Relaxed structures: C3H6N2S

Hydrostatic pressure was applied to C3H6N2S. The atoms and the lattice relaxed at each pressure.

C3H6N2S (P21/c), relaxed in r2SCAN+D3(BJ) (our DFT code):
{"group": "P2_1/c", "cell": {"a": 5.87, "b": 14.66, "c": 10.911, "beta": 109.77}, "sites": [["C", "4e", 0.0117, 0.1444, 0.8383], ["C", "4e", 0.0747, 0.6579, 0.4726], ["C", "4e", 0.1877, 0.5983, 0.1819], ["C", "4e", 0.2777, 0.5899, 0.5462], ["C", "4e", 0.4097, 0.6527, 0.2653], ["C", "4e", 0.4825, 0.6525, 0.0732], ["H", "4e", 0.0248, 0.6401, 0.1494], ["H", "4e", 0.0401, 0.133, 0.6588], ["H", "4e", 0.0434, 0.1273, 0.1181], ["H", "4e", 0.1543, 0.5381, 0.2317], ["H", "4e", 0.156, 0.7184, 0.4462], ["H", "4e", 0.2438, 0.2099, 0.7657], ["H", "4e", 0.2683, 0.5271, 0.4911], ["H", "4e", 0.2925, 0.2231, 0.5001], ["H", "4e", 0.3538, 0.7058, 0.3189], ["H", "4e", 0.4571, 0.6197, 0.5694], ["H", "4e", 0.4636, 0.1083, 0.1622], ["H", "4e", 0.4794, 0.1389, 0.6044], ["N", "4e", 0.0678, 0.1852, 0.9484], ["N", "4e", 0.1244, 0.1558, 0.7506], ["N", "4e", 0.4186, 0.1712, 0.5177], ["N", "4e", 0.4685, 0.1937, 0.3167], ["S", "4e", 0.2274, 0.5624, 0.6972], ["S", "4e", 0.2631, 0.5627, 0.041]]}

C3H6N2S (P21/c), relaxed in rVV10 (our DFT code):
{"group": "P2_1/c", "cell": {"a": 5.903, "b": 14.736, "c": 10.939, "beta": 110.4}, "sites": [["C", "4e", 0.0112, 0.1437, 0.8381], ["C", "4e", 0.0762, 0.6572, 0.4723], ["C", "4e", 0.1874, 0.5982, 0.1819], ["C", "4e", 0.2796, 0.5889, 0.5471], ["C", "4e", 0.4105, 0.6528, 0.2662], ["C", "4e", 0.4827, 0.652, 0.0729], ["H", "4e", 0.0238, 0.6401, 0.1477], ["H", "4e", 0.0396, 0.132, 0.6576], ["H", "4e", 0.0448, 0.1262, 0.1187], ["H", "4e", 0.1537, 0.5382, 0.2321], ["H", "4e", 0.1575, 0.7174, 0.4449], ["H", "4e", 0.2435, 0.2099, 0.7655], ["H", "4e", 0.271, 0.5265, 0.491], ["H", "4e", 0.2914, 0.2225, 0.5007], ["H", "4e", 0.3554, 0.7064, 0.3197], ["H", "4e", 0.4602, 0.6188, 0.5734], ["H", "4e", 0.4614, 0.1086, 0.16], ["H", "4e", 0.4802, 0.1376, 0.6058], ["N", "4e", 0.0647, 0.1857, 0.9482], ["N", "4e", 0.1251, 0.155, 0.7506], ["N", "4e", 0.4188, 0.1706, 0.5184], ["N", "4e", 0.4675, 0.1935, 0.3161], ["S", "4e", 0.2264, 0.5596, 0.698], ["S", "4e", 0.2623, 0.5613, 0.0403]]}

C3H6N2S (P21/c), relaxed in HSE06+D3(BJ) (our DFT code):
{"group": "P2_1/c", "cell": {"a": 5.899, "b": 14.735, "c": 11.012, "beta": 110.13}, "sites": [["C", "4e", 0.013, 0.1451, 0.8391], ["C", "4e", 0.0733, 0.6569, 0.4747], ["C", "4e", 0.1902, 0.599, 0.1799], ["C", "4e", 0.2746, 0.59, 0.549], ["C", "4e", 0.4107, 0.6528, 0.2632], ["C", "4e", 0.4824, 0.6529, 0.0736], ["H", "4e", 0.0279, 0.6404, 0.1477], ["H", "4e", 0.041, 0.1344, 0.6615], ["H", "4e", 0.0446, 0.1258, 0.1148], ["H", "4e", 0.1541, 0.7165, 0.4471], ["H", "4e", 0.1568, 0.539, 0.2289], ["H", "4e", 0.2432, 0.2108, 0.7676], ["H", "4e", 0.2661, 0.5273, 0.4951], ["H", "4e", 0.2943, 0.223, 0.4989], ["H", "4e", 0.3551, 0.7055, 0.3163], ["H", "4e", 0.4534, 0.6196, 0.5728], ["H", "4e", 0.4636, 0.1086, 0.1645], ["H", "4e", 0.4808, 0.1396, 0.6021], ["N", "4e", 0.0677, 0.1852, 0.9481], ["N", "4e", 0.1243, 0.1572, 0.7526], ["N", "4e", 0.4203, 0.1718, 0.5162], ["N", "4e", 0.4676, 0.193, 0.317], ["S", "4e", 0.2232, 0.5636, 0.6975], ["S", "4e", 0.2642, 0.5642, 0.041]]}

C3H6N2S (P21/c), relaxed in LDA (CP2K):
{"group": "P2_1/c", "cell": {"a": 5.719, "b": 14.378, "c": 10.603, "beta": 111.16}, "sites": [["C", "4e", 0.0198, 0.1451, 0.8365], ["C", "4e", 0.0744, 0.6575, 0.471], ["C", "4e", 0.1836, 0.5982, 0.1798], ["C", "4e", 0.2739, 0.5855, 0.5483], ["C", "4e", 0.4192, 0.6478, 0.2696], ["C", "4e", 0.4825, 0.6524, 0.0697], ["H", "4e", 0.0208, 0.6451, 0.144], ["H", "4e", 0.0487, 0.1326, 0.6521], ["H", "4e", 0.0493, 0.1287, 0.1271], ["H", "4e", 0.1359, 0.5373, 0.2284], ["H", "4e", 0.1666, 0.719, 0.4474], ["H", "4e", 0.2551, 0.5206, 0.4904], ["H", "4e", 0.2608, 0.2174, 0.7666], ["H", "4e", 0.2847, 0.2285, 0.502], ["H", "4e", 0.3736, 0.6999, 0.3333], ["H", "4e", 0.4483, 0.0983, 0.1602], ["H", "4e", 0.4661, 0.6123, 0.5755], ["H", "4e", 0.4914, 0.1405, 0.616], ["N", "4e", 0.0733, 0.1863, 0.9514], ["N", "4e", 0.1349, 0.1589, 0.7484], ["N", "4e", 0.4217, 0.1738, 0.5238], ["N", "4e", 0.4619, 0.1922, 0.3135], ["S", "4e", 0.2217, 0.5596, 0.7029], ["S", "4e", 0.2581, 0.5605, 0.036]]}

C3H6N2S (P21/c), at 0.5 GPa, relaxed in r2SCAN+D3(BJ) (our DFT code) (doubtful: two programs disagree under rVV10):
{"group": "P2_1/c", "cell": {"a": 5.784, "b": 14.342, "c": 10.868, "beta": 108.73}, "sites": [["C", "4e", 0.0181, 0.1373, 0.8381], ["C", "4e", 0.0753, 0.6534, 0.4735], ["C", "4e", 0.1767, 0.5997, 0.1786], ["C", "4e", 0.2704, 0.5799, 0.5423], ["C", "4e", 0.3963, 0.656, 0.2628], ["C", "4e", 0.4841, 0.6548, 0.0731], ["H", "4e", 0.0117, 0.6417, 0.1442], ["H", "4e", 0.0287, 0.1296, 0.1241], ["H", "4e", 0.0463, 0.1287, 0.6573], ["H", "4e", 0.14, 0.5384, 0.2283], ["H", "4e", 0.1653, 0.7186, 0.463], ["H", "4e", 0.2366, 0.5127, 0.4929], ["H", "4e", 0.2585, 0.2033, 0.7669], ["H", "4e", 0.2943, 0.2311, 0.5007], ["H", "4e", 0.3338, 0.7105, 0.3144], ["H", "4e", 0.4543, 0.6031, 0.5513], ["H", "4e", 0.4732, 0.1436, 0.6045], ["H", "4e", 0.4785, 0.1114, 0.1635], ["N", "4e", 0.0887, 0.1718, 0.9532], ["N", "4e", 0.1335, 0.1492, 0.7498], ["N", "4e", 0.4072, 0.1732, 0.5157], ["N", "4e", 0.4743, 0.1975, 0.3177], ["S", "4e", 0.2473, 0.5652, 0.7038], ["S", "4e", 0.2641, 0.5626, 0.0403]]}

C3H6N2S (P21/c), at 0.5 GPa, relaxed in rVV10 (our DFT code) (doubtful: two programs disagree under rVV10):
{"group": "P2_1/c", "cell": {"a": 5.805, "b": 14.497, "c": 10.899, "beta": 109.68}, "sites": [["C", "4e", 0.0122, 0.1379, 0.8407], ["C", "4e", 0.0803, 0.6535, 0.4697], ["C", "4e", 0.1813, 0.5981, 0.1777], ["C", "4e", 0.2785, 0.5807, 0.5406], ["C", "4e", 0.4002, 0.6568, 0.2612], ["C", "4e", 0.4856, 0.6539, 0.07], ["H", "4e", 0.0112, 0.6379, 0.1423], ["H", "4e", 0.0317, 0.1278, 0.1271], ["H", "4e", 0.0399, 0.1283, 0.659], ["H", "4e", 0.1521, 0.5367, 0.2291], ["H", "4e", 0.17, 0.7174, 0.4546], ["H", "4e", 0.2502, 0.5148, 0.488], ["H", "4e", 0.2518, 0.2044, 0.7692], ["H", "4e", 0.2899, 0.2285, 0.5041], ["H", "4e", 0.3352, 0.712, 0.3101], ["H", "4e", 0.4643, 0.6055, 0.5558], ["H", "4e", 0.4707, 0.1146, 0.1616], ["H", "4e", 0.4725, 0.1407, 0.6086], ["N", "4e", 0.0776, 0.1755, 0.9549], ["N", "4e", 0.1285, 0.1494, 0.7527], ["N", "4e", 0.4069, 0.1717, 0.5195], ["N", "4e", 0.4711, 0.1972, 0.3203], ["S", "4e", 0.2468, 0.5606, 0.7004], ["S", "4e", 0.2649, 0.561, 0.0374]]}

C3H6N2S (P21/c), at 0.5 GPa, relaxed in HSE06+D3(BJ) (our DFT code):
{"group": "P2_1/c", "cell": {"a": 5.803, "b": 14.435, "c": 10.944, "beta": 109.37}, "sites": [["C", "4e", 0.0154, 0.1393, 0.8377], ["C", "4e", 0.0771, 0.6524, 0.4759], ["C", "4e", 0.1809, 0.5989, 0.1783], ["C", "4e", 0.2718, 0.5802, 0.547], ["C", "4e", 0.3991, 0.6555, 0.2619], ["C", "4e", 0.4834, 0.6545, 0.0738], ["H", "4e", 0.0143, 0.6398, 0.1448], ["H", "4e", 0.0311, 0.1264, 0.1196], ["H", "4e", 0.0434, 0.1312, 0.6586], ["H", "4e", 0.1478, 0.5375, 0.2276], ["H", "4e", 0.167, 0.7156, 0.4607], ["H", "4e", 0.2422, 0.5137, 0.4972], ["H", "4e", 0.2533, 0.2061, 0.7676], ["H", "4e", 0.2942, 0.2293, 0.499], ["H", "4e", 0.3362, 0.7097, 0.3124], ["H", "4e", 0.456, 0.604, 0.5595], ["H", "4e", 0.4745, 0.1427, 0.6022], ["H", "4e", 0.4752, 0.1119, 0.1634], ["N", "4e", 0.0812, 0.1747, 0.9511], ["N", "4e", 0.1293, 0.1522, 0.7506], ["N", "4e", 0.4111, 0.1733, 0.5146], ["N", "4e", 0.4725, 0.1961, 0.3174], ["S", "4e", 0.2418, 0.5645, 0.7045], ["S", "4e", 0.2639, 0.5637, 0.0404]]}

C3H6N2S (P21/c), at 0.5 GPa, relaxed in LDA (CP2K):
{"group": "P2_1/c", "cell": {"a": 5.612, "b": 14.122, "c": 10.623, "beta": 110.13}, "sites": [["C", "4e", 0.0218, 0.1378, 0.8355], ["C", "4e", 0.075, 0.6519, 0.4723], ["C", "4e", 0.1746, 0.5973, 0.1768], ["C", "4e", 0.2695, 0.5758, 0.5444], ["C", "4e", 0.4025, 0.6526, 0.2657], ["C", "4e", 0.4856, 0.6549, 0.0703], ["H", "4e", 0.002, 0.6407, 0.1387], ["H", "4e", 0.0351, 0.1289, 0.1308], ["H", "4e", 0.0471, 0.1293, 0.6499], ["H", "4e", 0.1329, 0.5344, 0.2266], ["H", "4e", 0.1744, 0.7178, 0.4636], ["H", "4e", 0.2277, 0.5068, 0.4933], ["H", "4e", 0.2706, 0.2111, 0.7673], ["H", "4e", 0.2857, 0.2374, 0.5012], ["H", "4e", 0.3415, 0.7068, 0.3227], ["H", "4e", 0.4629, 0.1062, 0.1591], ["H", "4e", 0.4648, 0.5967, 0.5559], ["H", "4e", 0.4776, 0.1444, 0.6131], ["N", "4e", 0.0938, 0.1719, 0.9556], ["N", "4e", 0.1375, 0.1529, 0.7465], ["N", "4e", 0.4071, 0.1759, 0.52], ["N", "4e", 0.4699, 0.1969, 0.3156], ["S", "4e", 0.2478, 0.5623, 0.7093], ["S", "4e", 0.2636, 0.5597, 0.0365]]}

C3H6N2S (P21/c), at 1 GPa, relaxed in r2SCAN+D3(BJ) (our DFT code) (doubtful: two programs disagree under rVV10):
{"group": "P2_1/c", "cell": {"a": 5.74, "b": 14.293, "c": 10.782, "beta": 109.62}, "sites": [["C", "4e", 0.0058, 0.1413, 0.8361], ["C", "4e", 0.0788, 0.6553, 0.4713], ["C", "4e", 0.1833, 0.5961, 0.1835], ["C", "4e", 0.2882, 0.5864, 0.5451], ["C", "4e", 0.4032, 0.656, 0.2659], ["C", "4e", 0.4838, 0.6529, 0.0729], ["H", "4e", 0.0116, 0.6358, 0.1504], ["H", "4e", 0.0333, 0.1301, 0.6541], ["H", "4e", 0.0411, 0.1237, 0.1201], ["H", "4e", 0.158, 0.534, 0.2357], ["H", "4e", 0.1594, 0.718, 0.4447], ["H", "4e", 0.2447, 0.2082, 0.7637], ["H", "4e", 0.2783, 0.5216, 0.4903], ["H", "4e", 0.2864, 0.2258, 0.5006], ["H", "4e", 0.3376, 0.7119, 0.3142], ["H", "4e", 0.4671, 0.1141, 0.156], ["H", "4e", 0.4704, 0.6176, 0.5666], ["H", "4e", 0.4717, 0.1371, 0.6051], ["N", "4e", 0.067, 0.1821, 0.9485], ["N", "4e", 0.1201, 0.1532, 0.747], ["N", "4e", 0.4129, 0.1715, 0.5183], ["N", "4e", 0.4691, 0.1961, 0.3166], ["S", "4e", 0.2422, 0.5592, 0.6996], ["S", "4e", 0.2621, 0.5604, 0.0413]]}

C3H6N2S (P21/c), at 1 GPa, relaxed in rVV10 (our DFT code) (doubtful: two programs disagree under rVV10):
{"group": "P2_1/c", "cell": {"a": 5.774, "b": 14.358, "c": 10.843, "beta": 110.0}, "sites": [["C", "4e", 0.0041, 0.1409, 0.8355], ["C", "4e", 0.0793, 0.6532, 0.471], ["C", "4e", 0.1827, 0.5957, 0.1833], ["C", "4e", 0.291, 0.5852, 0.5465], ["C", "4e", 0.4031, 0.6559, 0.2661], ["C", "4e", 0.4843, 0.6524, 0.0728], ["H", "4e", 0.0098, 0.6351, 0.1494], ["H", "4e", 0.0314, 0.1301, 0.6527], ["H", "4e", 0.0421, 0.1201, 0.1196], ["H", "4e", 0.1577, 0.7156, 0.4418], ["H", "4e", 0.1579, 0.5334, 0.2355], ["H", "4e", 0.2437, 0.2085, 0.7634], ["H", "4e", 0.2838, 0.5202, 0.4922], ["H", "4e", 0.2851, 0.2255, 0.5008], ["H", "4e", 0.3376, 0.7123, 0.314], ["H", "4e", 0.4663, 0.1142, 0.1548], ["H", "4e", 0.4718, 0.1365, 0.606], ["H", "4e", 0.4732, 0.6169, 0.5694], ["N", "4e", 0.0648, 0.1817, 0.9484], ["N", "4e", 0.1186, 0.1532, 0.7465], ["N", "4e", 0.4124, 0.171, 0.5185], ["N", "4e", 0.468, 0.1957, 0.3162], ["S", "4e", 0.2439, 0.5575, 0.7014], ["S", "4e", 0.2609, 0.5593, 0.0403]]}

C3H6N2S (P21/c), at 1 GPa, relaxed in HSE06+D3(BJ) (our DFT code):
{"group": "P2_1/c", "cell": {"a": 5.759, "b": 14.331, "c": 10.848, "beta": 110.01}, "sites": [["C", "4e", 0.0074, 0.1413, 0.837], ["C", "4e", 0.0778, 0.6543, 0.473], ["C", "4e", 0.1852, 0.5963, 0.1823], ["C", "4e", 0.2848, 0.5857, 0.5472], ["C", "4e", 0.4041, 0.6557, 0.2648], ["C", "4e", 0.4838, 0.6529, 0.0739], ["H", "4e", 0.0136, 0.6357, 0.149], ["H", "4e", 0.0335, 0.1307, 0.6562], ["H", "4e", 0.0409, 0.123, 0.1187], ["H", "4e", 0.1594, 0.7166, 0.4471], ["H", "4e", 0.1597, 0.5343, 0.2339], ["H", "4e", 0.2442, 0.2083, 0.7649], ["H", "4e", 0.274, 0.5208, 0.4933], ["H", "4e", 0.2887, 0.2257, 0.4994], ["H", "4e", 0.3387, 0.7112, 0.3129], ["H", "4e", 0.4666, 0.1138, 0.1572], ["H", "4e", 0.4673, 0.616, 0.5686], ["H", "4e", 0.473, 0.1373, 0.6028], ["N", "4e", 0.0687, 0.1811, 0.9488], ["N", "4e", 0.1203, 0.1536, 0.7487], ["N", "4e", 0.4143, 0.1716, 0.5165], ["N", "4e", 0.4684, 0.1954, 0.3162], ["S", "4e", 0.2395, 0.56, 0.7002], ["S", "4e", 0.2629, 0.5613, 0.0417]]}

C3H6N2S (P21/c), at 1 GPa, relaxed in LDA (CP2K):
{"group": "P2_1/c", "cell": {"a": 5.606, "b": 13.993, "c": 10.556, "beta": 110.87}, "sites": [["C", "4e", 0.0106, 0.1409, 0.8362], ["C", "4e", 0.0759, 0.6547, 0.4674], ["C", "4e", 0.1806, 0.5952, 0.1806], ["C", "4e", 0.2878, 0.584, 0.5445], ["C", "4e", 0.406, 0.6555, 0.2667], ["C", "4e", 0.4847, 0.6533, 0.069], ["H", "4e", 0.0013, 0.6358, 0.1433], ["H", "4e", 0.0339, 0.129, 0.649], ["H", "4e", 0.0488, 0.123, 0.1293], ["H", "4e", 0.1525, 0.5312, 0.234], ["H", "4e", 0.1613, 0.7193, 0.4415], ["H", "4e", 0.2594, 0.2131, 0.7663], ["H", "4e", 0.2752, 0.517, 0.4881], ["H", "4e", 0.2777, 0.2315, 0.5024], ["H", "4e", 0.3399, 0.7124, 0.3181], ["H", "4e", 0.4566, 0.1125, 0.1518], ["H", "4e", 0.4763, 0.1366, 0.6141], ["H", "4e", 0.4792, 0.6149, 0.5689], ["N", "4e", 0.0739, 0.1817, 0.9529], ["N", "4e", 0.1254, 0.1544, 0.7462], ["N", "4e", 0.412, 0.173, 0.5233], ["N", "4e", 0.4669, 0.1972, 0.3167], ["S", "4e", 0.243, 0.5568, 0.7018], ["S", "4e", 0.2613, 0.5578, 0.0372]]}

C3H6N2S (P21/c), at 2 GPa, relaxed in r2SCAN+D3(BJ) (our DFT code):
{"group": "P2_1/c", "cell": {"a": 5.627, "b": 14.069, "c": 10.683, "beta": 109.45}, "sites": [["C", "4e", 0.0064, 0.1367, 0.8398], ["C", "4e", 0.0839, 0.6545, 0.4674], ["C", "4e", 0.1813, 0.5948, 0.1812], ["C", "4e", 0.2882, 0.5804, 0.5376], ["C", "4e", 0.396, 0.6606, 0.2615], ["C", "4e", 0.4877, 0.6533, 0.0693], ["H", "4e", 0.0001, 0.1306, 0.3528], ["H", "4e", 0.0316, 0.1285, 0.1302], ["H", "4e", 0.0327, 0.1264, 0.6557], ["H", "4e", 0.1665, 0.5314, 0.2362], ["H", "4e", 0.1745, 0.7199, 0.452], ["H", "4e", 0.25, 0.2048, 0.7675], ["H", "4e", 0.2618, 0.5137, 0.4829], ["H", "4e", 0.2828, 0.2291, 0.5053], ["H", "4e", 0.3181, 0.7188, 0.3026], ["H", "4e", 0.4647, 0.1368, 0.6096], ["H", "4e", 0.4724, 0.1228, 0.1541], ["H", "4e", 0.4772, 0.6072, 0.5536], ["N", "4e", 0.0748, 0.176, 0.9547], ["N", "4e", 0.1228, 0.1486, 0.7499], ["N", "4e", 0.4033, 0.171, 0.5215], ["N", "4e", 0.4688, 0.1988, 0.3208], ["S", "4e", 0.2551, 0.5575, 0.6978], ["S", "4e", 0.2635, 0.5593, 0.0382]]}

C3H6N2S (P21/c), at 2 GPa, relaxed in rVV10 (our DFT code):
{"group": "P2_1/c", "cell": {"a": 5.675, "b": 14.192, "c": 10.729, "beta": 110.02}, "sites": [["C", "4e", 0.0054, 0.1361, 0.8413], ["C", "4e", 0.0843, 0.6546, 0.4654], ["C", "4e", 0.1819, 0.595, 0.1803], ["C", "4e", 0.289, 0.5805, 0.5359], ["C", "4e", 0.3972, 0.6608, 0.2614], ["C", "4e", 0.488, 0.6532, 0.0684], ["H", "4e", 0.0003, 0.6308, 0.1445], ["H", "4e", 0.0306, 0.1251, 0.6563], ["H", "4e", 0.0334, 0.1286, 0.1328], ["H", "4e", 0.167, 0.5319, 0.2358], ["H", "4e", 0.1741, 0.7199, 0.4498], ["H", "4e", 0.2485, 0.2037, 0.7684], ["H", "4e", 0.2628, 0.5143, 0.4801], ["H", "4e", 0.2826, 0.2284, 0.5067], ["H", "4e", 0.3205, 0.719, 0.3027], ["H", "4e", 0.465, 0.1359, 0.6113], ["H", "4e", 0.4696, 0.1229, 0.1538], ["H", "4e", 0.4786, 0.6073, 0.5537], ["N", "4e", 0.0731, 0.1762, 0.9563], ["N", "4e", 0.1226, 0.1471, 0.7515], ["N", "4e", 0.4028, 0.1703, 0.5225], ["N", "4e", 0.4686, 0.199, 0.3214], ["S", "4e", 0.2559, 0.5558, 0.6967], ["S", "4e", 0.2647, 0.558, 0.0372]]}

C3H6N2S (P21/c), at 2 GPa, relaxed in LDA (CP2K):
{"group": "P2_1/c", "cell": {"a": 5.51, "b": 13.831, "c": 10.484, "beta": 110.54}, "sites": [["C", "4e", 0.0113, 0.1359, 0.8396], ["C", "4e", 0.0807, 0.654, 0.4643], ["C", "4e", 0.1786, 0.5937, 0.1781], ["C", "4e", 0.2861, 0.5781, 0.5367], ["C", "4e", 0.3962, 0.6604, 0.262], ["C", "4e", 0.4895, 0.654, 0.0665], ["H", "4e", 0.0106, 0.13, 0.361], ["H", "4e", 0.0334, 0.1253, 0.6509], ["H", "4e", 0.0366, 0.1292, 0.1391], ["H", "4e", 0.1617, 0.5287, 0.2346], ["H", "4e", 0.1764, 0.7217, 0.4529], ["H", "4e", 0.2533, 0.5091, 0.4812], ["H", "4e", 0.2652, 0.2091, 0.7706], ["H", "4e", 0.2746, 0.2358, 0.5057], ["H", "4e", 0.3152, 0.7196, 0.3046], ["H", "4e", 0.4651, 0.1223, 0.1497], ["H", "4e", 0.4657, 0.1371, 0.6167], ["H", "4e", 0.4837, 0.6038, 0.5531], ["N", "4e", 0.0849, 0.1737, 0.9597], ["N", "4e", 0.1284, 0.1495, 0.7492], ["N", "4e", 0.3988, 0.1726, 0.5244], ["N", "4e", 0.4682, 0.2001, 0.3205], ["S", "4e", 0.2584, 0.5566, 0.7009], ["S", "4e", 0.2658, 0.5566, 0.0351]]}
